Relaxed structures: K3HfTa2O9

In K3HfTa2O9, one Ta atom in 6 was replaced by Ru, Sb or W. All runs used one cell of 45 atoms, in which the atoms and the lattice relaxed.

K3HfTa2O9 (P-3m1), relaxed in HSE06:
{"group": "P-3m1", "cell": {"a": 5.718, "c": 7.008}, "sites": [["Hf", "1b", 0, 0, 0.5], ["K", "1a", 0, 0, 0], ["K", "2d", "1/3", "2/3", 0.6675], ["O", "3e", 0, 0.5, 0], ["O", "6i", 0.171, 0.3419, 0.3266], ["Ta", "2d", "1/3", "2/3", 0.1679]]}

Ru substituting for Ta in K3HfTa2O9 (P-3m1), 1 in 6, relaxed in r2SCAN:
{"group": "R3", "cell": {"a": 9.876, "c": 20.961}, "sites": [["Hf", "9b", 0.0058, 0.6785, 0.1656], ["K", "3a", 0, 0, 0.1098], ["K", "3a", 0, 0, 0.4446], ["K", "3a", 0, 0, 0.7784], ["K", "9b", 0.0002, 0.6692, 0.9994], ["K", "9b", 0.0018, 0.3344, 0.5569], ["O", "9b", 0.0017, 0.8366, 0.5572], ["O", "9b", 0.0019, 0.8472, 0.8926], ["O", "9b", 0.003, 0.17, 0.6663], ["O", "9b", 0.0044, 0.4982, 0.7746], ["O", "9b", 0.1555, 0.0012, 0.9954], ["O", "9b", 0.164, 0.3353, 0.7749], ["O", "9b", 0.1653, 0.3366, 0.444], ["O", "9b", 0.1655, 0.1613, 0.2256], ["O", "9b", 0.1657, 0.4973, 0.0009], ["Ru", "3a", 0, 0, 0.9448], ["Ta", "3a", 0, 0, 0.279], ["Ta", "3a", 0, 0, 0.6089], ["Ta", "9b", 0.0127, 0.3367, 0.3913]]}

Ru substituting for Ta in K3HfTa2O9 (P-3m1), 1 in 6, relaxed in PBEsol:
{"group": "R3", "cell": {"a": 9.854, "c": 20.921}, "sites": [["Hf", "9b", 0.005, 0.6768, 0.8324], ["K", "3a", 0, 0, 0.1113], ["K", "3a", 0, 0, 0.4448], ["K", "3a", 0, 0, 0.7769], ["K", "9b", 0.0001, 0.6686, 0.6662], ["K", "9b", 0.0012, 0.3339, 0.2234], ["O", "9b", 0.0018, 0.8467, 0.5594], ["O", "9b", 0.002, 0.8367, 0.2238], ["O", "9b", 0.0034, 0.1702, 0.3328], ["O", "9b", 0.0046, 0.4989, 0.4413], ["O", "9b", 0.1562, 0.0012, 0.6625], ["O", "9b", 0.1644, 0.3353, 0.4416], ["O", "9b", 0.165, 0.3368, 0.1106], ["O", "9b", 0.166, 0.4972, 0.6675], ["O", "9b", 0.1661, 0.1614, 0.8922], ["Ru", "3a", 0, 0, 0.6116], ["Ta", "3a", 0, 0, 0.2759], ["Ta", "3a", 0, 0, 0.9455], ["Ta", "9b", 0.0109, 0.3362, 0.0577]]}

Ru substituting for Ta in K3HfTa2O9 (P-3m1), 1 in 6, relaxed in HSE06:
{"group": "R3", "cell": {"a": 9.88, "c": 20.959}, "sites": [["Hf", "9b", 0.0064, 0.6803, 0.1655], ["K", "3a", 0, 0, 0.1096], ["K", "3a", 0, 0, 0.4446], ["K", "3a", 0, 0, 0.7783], ["K", "9b", 0.0001, 0.6695, 0.9993], ["K", "9b", 0.0017, 0.3343, 0.5572], ["O", "9b", 0.0014, 0.8367, 0.5575], ["O", "9b", 0.0021, 0.8494, 0.8928], ["O", "9b", 0.0027, 0.1701, 0.6666], ["O", "9b", 0.0048, 0.4979, 0.7745], ["O", "9b", 0.1528, 0.0012, 0.994], ["O", "9b", 0.1639, 0.3358, 0.7748], ["O", "9b", 0.165, 0.161, 0.2259], ["O", "9b", 0.1656, 0.4972, 0.0012], ["O", "9b", 0.1657, 0.3367, 0.4442], ["Ru", "3a", 0, 0, 0.9444], ["Ta", "3a", 0, 0, 0.2793], ["Ta", "3a", 0, 0, 0.6085], ["Ta", "9b", 0.0148, 0.3372, 0.3916]]}

Sb substituting for Ta in K3HfTa2O9 (P-3m1), 1 in 6, relaxed in r2SCAN:
{"group": "R3", "cell": {"a": 9.897, "c": 21.009}, "sites": [["Hf", "9b", 0.0014, 0.6668, 0.5005], ["K", "3a", 0, 0, 0.1112], ["K", "3a", 0, 0, 0.4444], ["K", "3a", 0, 0, 0.7777], ["K", "9b", 0.0001, 0.3335, 0.8892], ["K", "9b", 0.0004, 0.6668, 0.3334], ["O", "9b", 0.0005, 0.1659, 0.9997], ["O", "9b", 0.0006, 0.4952, 0.1086], ["O", "9b", 0.0006, 0.8377, 0.2241], ["O", "9b", 0.1625, 0.1623, 0.5576], ["O", "9b", 0.1629, 0.3337, 0.7755], ["O", "9b", 0.163, 0.1626, 0.8908], ["O", "9b", 0.1637, 0.3336, 0.1091], ["O", "9b", 0.1664, 0.4997, 0.3333], ["O", "9b", 0.1668, 0.0004, 0.3331], ["Sb", "3a", 0, 0, 0.945], ["Ta", "3a", 0, 0, 0.2775], ["Ta", "3a", 0, 0, 0.611], ["Ta", "9b", 0.0003, 0.3342, 0.7228]]}

Sb substituting for Ta in K3HfTa2O9 (P-3m1), 1 in 6, relaxed in PBEsol:
{"group": "R3", "cell": {"a": 9.884, "c": 20.983}, "sites": [["Hf", "9b", 0.0011, 0.6667, 0.167], ["K", "3a", 0, 0, 0.1111], ["K", "3a", 0, 0, 0.4443], ["K", "3a", 0, 0, 0.778], ["K", "9b", 0.0001, 0.3337, 0.5558], ["K", "9b", 0.0005, 0.667, 0.0001], ["O", "9b", 0.0006, 0.1666, 0.6665], ["O", "9b", 0.0008, 0.4956, 0.7753], ["O", "9b", 0.0009, 0.8377, 0.8907], ["O", "9b", 0.1627, 0.1624, 0.2243], ["O", "9b", 0.163, 0.3336, 0.4422], ["O", "9b", 0.1638, 0.1633, 0.5573], ["O", "9b", 0.1639, 0.3339, 0.7758], ["O", "9b", 0.1666, 0.4997, 0.0001], ["O", "9b", 0.1667, 0.0003, 0.9998], ["Sb", "3a", 0, 0, 0.6116], ["Ta", "3a", 0, 0, 0.2777], ["Ta", "3a", 0, 0, 0.9442], ["Ta", "9b", 0.0002, 0.334, 0.3894]]}

Sb substituting for Ta in K3HfTa2O9 (P-3m1), 1 in 6, relaxed in HSE06:
{"group": "R3", "cell": {"a": 9.894, "c": 21.004}, "sites": [["Hf", "9b", 0.002, 0.667, 0.5005], ["K", "3a", 0, 0, 0.111], ["K", "3a", 0, 0, 0.4444], ["K", "3a", 0, 0, 0.7779], ["K", "9b", 0, 0.6664, 0.3334], ["K", "9b", 0.0001, 0.3331, 0.8892], ["O", "9b", 0.0005, 0.1658, 0.9997], ["O", "9b", 0.0007, 0.4951, 0.1084], ["O", "9b", 0.0008, 0.838, 0.2242], ["O", "9b", 0.1624, 0.162, 0.5578], ["O", "9b", 0.1626, 0.3336, 0.7754], ["O", "9b", 0.1629, 0.1624, 0.891], ["O", "9b", 0.1634, 0.3337, 0.1089], ["O", "9b", 0.1666, 0.4997, 0.3334], ["O", "9b", 0.1668, 0.0004, 0.3331], ["Sb", "3a", 0, 0, 0.9451], ["Ta", "3a", 0, 0, 0.2775], ["Ta", "3a", 0, 0, 0.6111], ["Ta", "9b", 0.0007, 0.3348, 0.7228]]}

W substituting for Ta in K3HfTa2O9 (P-3m1), 1 in 6, relaxed in r2SCAN:
{"group": "R3", "cell": {"a": 9.879, "c": 20.971}, "sites": [["Hf", "9b", 0.0009, 0.6688, 0.8332], ["K", "3a", 0, 0, 0.111], ["K", "3a", 0, 0, 0.4445], ["K", "3a", 0, 0, 0.7773], ["K", "9b", 0.0005, 0.3337, 0.2228], ["K", "9b", 0.0008, 0.6667, 0.3333], ["O", "9b", 0.0003, 0.8421, 0.5589], ["O", "9b", 0.0008, 0.8372, 0.2243], ["O", "9b", 0.0014, 0.1683, 0.3332], ["O", "9b", 0.0014, 0.4977, 0.442], ["O", "9b", 0.1612, 0.0001, 0.6649], ["O", "9b", 0.1622, 0.3341, 0.1092], ["O", "9b", 0.1632, 0.334, 0.4421], ["O", "9b", 0.1637, 0.1626, 0.8912], ["O", "9b", 0.1666, 0.4986, 0.6666], ["Ta", "3a", 0, 0, 0.2771], ["Ta", "3a", 0, 0, 0.9444], ["Ta", "9b", 0.0025, 0.3338, 0.0565], ["W", "3a", 0, 0, 0.6115]]}

W substituting for Ta in K3HfTa2O9 (P-3m1), 1 in 6, relaxed in PBEsol:
{"group": "R3", "cell": {"a": 9.862, "c": 20.937}, "sites": [["Hf", "9b", 0.0007, 0.6684, 0.1666], ["K", "3a", 0, 0, 0.1107], ["K", "3a", 0, 0, 0.4444], ["K", "3a", 0, 0, 0.7777], ["K", "9b", 0.0003, 0.3335, 0.556], ["K", "9b", 0.0006, 0.6667, 0.6666], ["O", "9b", 0.0003, 0.8418, 0.8922], ["O", "9b", 0.0009, 0.837, 0.5576], ["O", "9b", 0.0015, 0.498, 0.7754], ["O", "9b", 0.0015, 0.1683, 0.6665], ["O", "9b", 0.1614, 0.0002, 0.9984], ["O", "9b", 0.1623, 0.3342, 0.4426], ["O", "9b", 0.1634, 0.334, 0.7755], ["O", "9b", 0.164, 0.1628, 0.2245], ["O", "9b", 0.1666, 0.4986, 0], ["Ta", "3a", 0, 0, 0.2778], ["Ta", "3a", 0, 0, 0.6105], ["Ta", "9b", 0.002, 0.3337, 0.3897], ["W", "3a", 0, 0, 0.9448]]}

W substituting for Ta in K3HfTa2O9 (P-3m1), 1 in 6, relaxed in HSE06:
{"group": "R3", "cell": {"a": 9.876, "c": 20.965}, "sites": [["Hf", "9b", 0.0008, 0.6687, 0.8333], ["K", "3a", 0, 0, 0.111], ["K", "3a", 0, 0, 0.4445], ["K", "3a", 0, 0, 0.7771], ["K", "9b", 0.0006, 0.3338, 0.2229], ["K", "9b", 0.0009, 0.6668, 0.3333], ["O", "9b", 0.0003, 0.8426, 0.5591], ["O", "9b", 0.0007, 0.8373, 0.2244], ["O", "9b", 0.0013, 0.1683, 0.3332], ["O", "9b", 0.0013, 0.4974, 0.4419], ["O", "9b", 0.1607, 0.0001, 0.6648], ["O", "9b", 0.1619, 0.334, 0.1091], ["O", "9b", 0.163, 0.334, 0.442], ["O", "9b", 0.1634, 0.1625, 0.8912], ["O", "9b", 0.1665, 0.4986, 0.6666], ["Ta", "3a", 0, 0, 0.277], ["Ta", "3a", 0, 0, 0.9444], ["Ta", "9b", 0.0025, 0.3338, 0.0565], ["W", "3a", 0, 0, 0.6115]]}
